Trigonal Li2HfMoO6 from first principles

The starting structure is that of LiTaO3 (R3c), with Ta replaced by equal parts of Hf and Mo in one ordered arrangement.

Method
VASP relaxed the cell in PBEsol, with PBE PAW potentials (Li_sv, O, Mo_sv, Hf_pv), a 520 eV cutoff, Gaussian smearing of 0.02 eV. That geometry also served for the hybrid HSE06@PBE (GPAW). A copy was also relaxed with the machine-learned potential PET-OMat-S.

Computing times, on virtual CPUs of a shared server
Method | k-points | One run
PBEsol (VASP) | 6×6×6 | not given
HSE06@PBE (GPAW) | 3×3×3 | 1.9 min on 2 CPUs
PET-OMat-S | n/a | under 1 s on 1 CPU
One run is the wall time to compute the 10-atom cell from scratch, at fixed geometry with those k-points, plus any analysis of its bands, orbitals and charges, which differs between methods.

The HSE06@PBE k-mesh misses a band edge, which was reached by a step of 0.10 eV along the PBEsol bands. In PBEsol, the valence edge lies off the points of symmetry and was only roughly located, which at times puts the hole mass 10% or more off.

Properties
Property | Method and value
Band gap (eV) | PBEsol gives 2.51, HSE06@PBE gives 4.35
Formation energy (eV/atom) | PBEsol gives −2.589
Volume per atom (Å³) | PBEsol gives 10.53, PET-OMat-S gives 10.85
Bulk modulus (GPa) | PET-OMat-S gives 113
Harmonic-mean hole mass (m_e) | PBEsol gives 1.90

In PBEsol the gap is indirect; the valence edge is mainly O p; the conduction edge is mainly Mo d.

Stability
At 0 K, PET-OMat-S finds no imaginary vibration in a supercell of 80 atoms.

Structure
The crystal is trigonal (R3). Its primitive cell in POSCAR format:
Li2HfMoO6
1.0
-4.5884 2.5736 1.4859
-4.5884 0 -2.9718
-4.5884 -2.5736 1.4859
Li O Mo Hf
2 6 1 1
Direct
0.2776 0.2776 0.2776
0.7908 0.7908 0.7908
0.8811 0.6206 0.2098
0.3519 0.7376 0.1075
0.7376 0.1075 0.3519
0.1075 0.3519 0.7376
0.2098 0.8811 0.6206
0.6206 0.2098 0.8811
0.9982 0.9982 0.9982
0.5013 0.5013 0.5013